Relaxed structures: CoSi

In CoSi, one Si atom in 16 was replaced by Ga, Ge or As. All runs used one cell of 32 atoms, in which the atoms and the lattice relaxed.

Ga substituting for Si in CoSi (P213), 1 in 16, spin-polarized, relaxed in PBEsol (VASP):
{"group": "R3", "cell": {"a": 12.425, "c": 7.641}, "sites": [["Co", "3a", 0, 0, 0.9014], ["Co", "9b", 0.0479, 0.702, 0.7016], ["Co", "9b", 0.0493, 0.2058, 0.705], ["Co", "9b", 0.1351, 0.0139, 0.3623], ["Co", "9b", 0.1535, 0.4521, 0.7009], ["Co", "9b", 0.1666, 0.8325, 0.2283], ["Ga", "3a", 0, 0, 0.5921], ["Si", "9b", 0.0213, 0.8852, 0.1359], ["Si", "9b", 0.0219, 0.3858, 0.1364], ["Si", "9b", 0.0318, 0.8133, 0.4685], ["Si", "9b", 0.1663, 0.8325, 0.927], ["Si", "9b", 0.1887, 0.7191, 0.4695]]}

As substituting for Si in CoSi (P213), 1 in 16, relaxed in PBEsol (VASP):
{"group": "R3", "cell": {"a": 12.446, "c": 7.62}, "sites": [["As", "3a", 0, 0, 0.842], ["Co", "3a", 0, 0, 0.1469], ["Co", "9b", 0.0487, 0.2019, 0.9515], ["Co", "9b", 0.0498, 0.7025, 0.9518], ["Co", "9b", 0.1326, 0.0136, 0.6164], ["Co", "9b", 0.1522, 0.4512, 0.9522], ["Co", "9b", 0.1667, 0.8324, 0.4791], ["Si", "9b", 0.0005, 0.4999, 0.8436], ["Si", "9b", 0.021, 0.3854, 0.3857], ["Si", "9b", 0.0212, 0.8854, 0.3849], ["Si", "9b", 0.0319, 0.8097, 0.7159], ["Si", "9b", 0.1863, 0.72, 0.7226]]}
